Relaxed structures: CuV2O6

Films of CuV2O6 with (100) faces were cut to different thicknesses. Each has the bulk's composition, and bare surfaces. Indices refer to the conventional cell of the ordered crystal (P-1). The in-plane lattice was held at the bulk's, and all atoms relaxed.

The (100) surface of CuV2O6 (P-1), 3.5 Å film, spin-polarized, relaxed in PBEsol:
9
Lattice="6.7286 -0.0001 0 -0.8621 4.8912 0 0 0 14.9333" pbc="T T F"
O 3.465 1.783 6.309
O 0.833 0.694 6.723
V 1.92 1.836 7.242
O 1.171 3.322 7.421
Cu -0.616 3.981 7.467
O 4.325 4.64 7.512
V 4.437 1.235 7.691
O 5.524 2.376 8.21
O 2.893 1.287 8.624

The (100) surface of CuV2O6 (P-1), 6.9 Å film, spin-polarized, relaxed in PBEsol:
18
Lattice="6.7286 -0.0001 0 -0.8621 4.8912 0 0 0 18.3944" pbc="T T F"
O 0.651 0.803 6.437
O 3.321 1.824 6.408
V 1.694 1.928 7.076
O 0.988 3.449 7.11
Cu 5.949 4.091 7.217
O 4.2 4.801 7.343
V 4.271 1.271 7.867
O 5.371 2.497 8.046
O 2.348 1.421 8.635
O 4.256 0.739 9.759
O 0.371 4.554 10.348
V 2.333 0.889 10.527
O 1.541 2.25 11.051
Cu -0.208 2.96 11.178
V 4.91 0.232 11.318
O 4.753 3.602 11.285
O 3.283 0.336 11.986
O 5.953 1.357 11.958

The (100) surface of CuV2O6 (P-1), 10.4 Å film, spin-polarized, relaxed in PBEsol:
27
Lattice="6.7286 -0.0001 0 -0.8621 4.8912 0 0 0 21.8554" pbc="T T F"
O 0.559 0.8 6.397
O 3.294 1.839 6.412
V 1.613 1.954 6.969
O 0.87 3.456 7.008
Cu 5.851 4.121 7.258
O 4.118 4.851 7.494
V 4.159 1.326 7.951
O 5.269 2.545 8.154
O 2.201 1.51 8.557
O 3.962 0.816 9.87
O 0.134 4.706 10.154
V 2.105 1.014 10.424
O 1.384 2.443 10.883
Cu -0.371 3.07 10.928
O 4.603 3.698 10.972
V 4.744 0.235 11.431
O 5.853 1.434 11.702
O 2.887 0.433 11.986
O 3.786 4.631 13.298
O 0.718 3.596 13.702
V 1.828 4.815 13.905
O 1.869 1.29 14.362
Cu 0.136 2.019 14.597
O 5.117 2.685 14.848
V 4.374 4.187 14.887
O 2.694 4.302 15.443
O 6.29 0.45 15.458

The (100) surface of CuV2O6 (P-1), 13.8 Å film, spin-polarized, relaxed in PBEsol:
36
Lattice="6.7286 -0.0001 0 -0.8621 4.8912 0 0 0 25.3164" pbc="T T F"
O 0.579 0.765 6.335
O 3.321 1.841 6.412
V 1.623 1.928 6.913
O 0.865 3.421 6.979
Cu 5.86 4.116 7.253
O 4.141 4.869 7.529
V 4.163 1.333 7.981
O 5.26 2.564 8.182
O 2.18 1.459 8.507
O 3.919 0.868 9.904
O 0.014 4.728 10.124
V 1.996 1.04 10.349
O 1.262 2.463 10.794
Cu -0.474 3.118 10.986
O 4.507 3.758 11.121
V 4.637 0.301 11.526
O 5.765 1.487 11.827
O 2.744 0.493 11.924
O 3.489 4.737 13.393
O 0.468 3.744 13.49
V 2.458 0.038 13.79
O 1.726 1.472 14.195
Cu -0.021 2.112 14.331
O 4.971 2.767 14.522
V 4.237 4.19 14.967
O 6.219 0.502 15.193
O 2.314 4.362 15.412
O 4.053 3.771 16.809
O 0.973 2.667 17.134
V 2.07 3.898 17.336
O 2.092 0.361 17.787
Cu 0.373 1.114 18.063
O 5.368 1.81 18.337
V 4.61 3.302 18.404
O 2.912 3.39 18.904
O 5.654 4.465 18.981
